Crystal record: PbGe3O8 (R-3)

PbGe3O8 was derived from PbO2 (Pa-3) by replacing 75% of the Pb by Ge in an ordered pattern.

We optimised the atoms and lattice with plane-wave r2SCAN in our DFT code, keeping the symmetry. For comparison we relaxed it with the hybrid HSE06 (our DFT code) and PBEsol (our DFT code).

Computing times, on virtual CPUs of a shared AMD EPYC server
Method | k-points | One run
r2SCAN (our DFT code) | 5×5×5 | 23 s on 1 CPU
PBEsol (our DFT code) | 5×5×5 | 18 s on 1 CPU
r2SCAN (our DFT code, second run) | 5×5×5 | 14 s on 1 CPU
HSE06 (our DFT code) | 3×3×3 | 36 s on 1 CPU
HISS+SOC (our DFT code) | 3×3×3 | 3.2 min on 2 CPUs
HSE06 (VASP) | 3×3×3 | not given
One run is the wall time to compute the 12-atom cell from scratch, at fixed geometry with those k-points, plus any analysis of its bands, orbitals and charges, which differs between methods. Semilocal runs correct the energies, forces and stresses of HSE06 (our DFT code), HISS+SOC (our DFT code) and HSE06 (VASP) for a coarse k-mesh, and a single run's time leaves them out.

A machine-learned potential finds that this structure, once disturbed, distorts and gains at least 10 meV per atom. Spin-orbit coupling is left out of the properties listed below, though the crystal holds Pb. The HSE06 k-mesh is coarse, which can put its gap about 0.1 eV off.

The crystal is trigonal (R-3). Its primitive cell in POSCAR format:
PbGe3O8
1.0
4.8776 0.1722 -0.1722
0.1722 4.8776 0.1722
-0.1722 0.1722 4.8776
O Ge Pb
8 3 1
Direct
0.3842 0.3447 0.3194
0.6158 0.6553 0.6806
0.1553 0.6806 0.8842
0.8447 0.3194 0.1158
0.8194 0.1158 0.6553
0.1806 0.8842 0.3447
0.6851 0.8149 0.1851
0.3149 0.1851 0.8149
0 0 0
0.5 0 0.5
0.5 0.5 0
0 0.5 0.5

Property | r2SCAN | HSE06 | PBEsol
Band gap (eV) | 0.94 | 2.03 | 0.51
Formation energy (eV/atom) | −1.444 | −1.273 | −1.392
Volume per atom (Å³) | 9.63 | 9.50 | 9.73
Bulk modulus (GPa) | n/a | n/a | 201
Harmonic-mean electron mass (m_e) | 0.164 | 0.195 | 0.131
Shear modulus (GPa) | n/a | n/a | 105

In r2SCAN the gap is indirect; the valence edge is mainly O p; the conduction edge is mainly O p, Pb s, Ge s and O s. The hybrid HISS+SOC in our DFT code disagrees on the band gap, giving 3.36 eV.

At 0 K, r2SCAN finds a vibration that is very soft or unstable, though PBEsol finds no imaginary vibration at the zone centre.